Trigonal ZnSnSbBi from first principles

This crystal was built from PbSnAsBi (R3m; itself made from InAs by substitution) by replacing As by Sb, then replacing Pb by Zn.

We optimised the atoms and lattice with plane-wave PBE in VASP, keeping the symmetry.

Computing times, on virtual CPUs of a shared server
Method | k-points | One run
PBE (VASP) | 10×10×10 | 1.9 min on 1 CPU
One run is the wall time to compute the 4-atom cell from scratch, at fixed geometry with those k-points, plus any analysis of its bands, orbitals and charges, which differs between methods.

The density of states is a broadened average over interpolated bands, and can be 20% or more from the value at the Fermi level itself. The Fermi velocity is from interpolated bands, which at times puts it 10 to 20% too low.

The crystal is trigonal (R3m). Its primitive cell in extended XYZ format, in Å:
4
Lattice="-4.4097 0 0 2.2048 -3.8189 0 2.2048 1.273 6.718" pbc="T T T"
Sb -2.205 -1.273 2.229
Sn 0 0 4.019
Zn 2.205 -1.273 5.427
Bi 0 0 0.081

Property | PBE
Formation energy (eV/atom) | 0.113
Volume per atom (Å³) | 28.28
Density of states at E_F (states/eV per atom) | 0.50
Mean Fermi velocity (10⁵ m/s) | 8.4

It has no band gap in PBE. The machine-learned potential MACE-MPA-0 has no result, as it relaxes the parent to another structure.

In PBE it is unstable against its elements.